Relaxed structures: AgSbTe2

In AgSbTe2, every Sb atom was replaced by V or In. Each began in the structure of AgSbTe2, and the atoms and the lattice relaxed within its symmetry.

AgInTe2 (R-3m), relaxed in PBEsol (VASP):
{"group": "R-3m", "cell": {"a": 4.205, "c": 20.409}, "sites": [["Ag", "3b", 0, 0, 0.5], ["In", "3a", 0, 0, 0], ["Te", "6c", 0, 0, 0.2455]]}

AgVTe2 (R-3m), held on the lattice of AgSbTe2, spin-polarized, relaxed in PBEsol (VASP):
{"group": "R-3m", "cell": {"a": 4.28, "c": 20.39}, "sites": [["Ag", "3b", 0, 0, 0.5], ["Te", "6c", 0, 0, 0.2601], ["V", "3a", 0, 0, 0]]}
